Crystal record: MgAg2Cu (I-4m2)

The starting structure is a calculated one from the Alexandria database (agm003167194).

The geometry is from r2SCAN (our DFT code, 500 eV cutoff) under symmetry constraints. Single-point runs followed with the hybrid HSE06 (our DFT code). Values from PBEsol (our DFT code) and the machine-learned potential PET-OMat-S follow a separate relaxation.

Computing times, on virtual CPUs of a shared AMD EPYC server
Method | k-points | One run
r2SCAN (our DFT code) | 14×14×14 | 91 s on 1 CPU
r2SCAN (VASP) | 14×14×14 | not given
PBEsol (our DFT code) | 14×14×14 | 57 s on 1 CPU
v2-sregTM (VASP) | 14×14×14 | not given
r2SCAN+rVV10 (our DFT code) | 14×14×14 | 53 s on 1 CPU
HSE06 (our DFT code) | 13×13×13 | 54 s on 16 CPUs
PET-OMat-S | n/a | under 1 s on 1 CPU
One run is the wall time to compute the 4-atom cell from scratch, at fixed geometry with those k-points, plus any analysis of its bands, orbitals and charges, which differs between methods.

The Fermi velocity is from interpolated bands, which at times puts it 10 to 20% too low. HSE06 tends to make a metal's bands too wide and its moments too large, so a GGA is often nearer to measurement. The density of states is a broadened average over interpolated bands, and can be 20% or more from the value at the Fermi level itself.

Tetragonal, I-4m2 (No. 119), with a = 3.959 Å, c = 8.149 Å
Mg 2a (0, 0, 0)
Cu 2d (1/2, 0, 1/4)
Ag 2b (0, 0, 1/2), 2c (0, 1/2, 1/4)

At 0 K, PBEsol finds no imaginary vibration at the zone centre.

Property | r2SCAN | HSE06 | PBEsol | PET-OMat-S
Formation energy (eV/atom) | −0.050 | n/a | −0.092 | −0.096
Volume per atom (Å³) | 15.97 | n/a | 15.61 | 16.42
Bulk modulus (GPa) | n/a | n/a | 101 | 82
Density of states at E_F (states/eV per atom) | 0.28 | 0.25 | 0.29 | n/a
Shear modulus (GPa) | n/a | n/a | 34 | 24
Highest phonon at Γ (cm⁻¹) | n/a | n/a | 255 | 241
Mean Fermi velocity (10⁵ m/s) | 12.8 | 14.7 | 12.0 | n/a

It has no band gap in r2SCAN. It has none in HSE06 either.